CdCo3O4 (P-4m2)

This crystal was built from CdZn3O4 (P-4m2; itself made from ZnO by substitution) by replacing Zn by Co.

Method
We optimised the atoms and lattice with plane-wave PBE in VASP, keeping the symmetry. For comparison we relaxed it with the machine-learned potential PET-OMat-S.

Computing times, on virtual CPUs of a shared server
Method | k-points | One run
PBE (VASP) | 10×10×4 | 2.2 min on 4 CPUs
PET-OMat-S | n/a | under 1 s on 1 CPU
One run is the wall time to compute the 8-atom cell from scratch, at fixed geometry with those k-points, plus any analysis of its bands, orbitals and charges, which differs between methods.

PBE often misses the gap of magnetic compounds like this one. Bulk CdCo3O4 was computed with parallel spins. At its relaxed geometry under PBE, one antiparallel start ends about 105 meV per magnetic atom lower, so the moment, gap and stability given are not the ground state's.

Structure
The crystal is tetragonal (P-4m2). Its primitive cell in JSON:
{"lattice_angstrom": [[3.3322, 0.0, 0.0], [0.0, 3.3322, 0.0], [0.0, 0.0, 9.1799]], "species": ["O", "O", "O", "O", "Co", "Co", "Co", "Cd"], "fractional": [[0.0, 0.5, 0.1119], [0.5, 0.0, 0.3372], [0.0, 0.5, 0.6628], [0.5, 0.0, 0.8881], [0.0, 0.0, 0.0], [0.5, 0.5, 0.2242], [0.5, 0.5, 0.7758], [0.0, 0.0, 0.5]]}

Stability
At 0 K, PET-OMat-S finds no imaginary vibration in a supercell of 32 atoms.

Properties
Property | PBE | PET-OMat-S
Formation energy (eV/atom) | −0.733 | n/a
Spin moment per atom (μB) | 1.08 | n/a
Volume per atom (Å³) | 12.74 | 13.32
Bulk modulus (GPa) | n/a | 116

It has no band gap in PBE, and the states at the Fermi level are mainly Co d.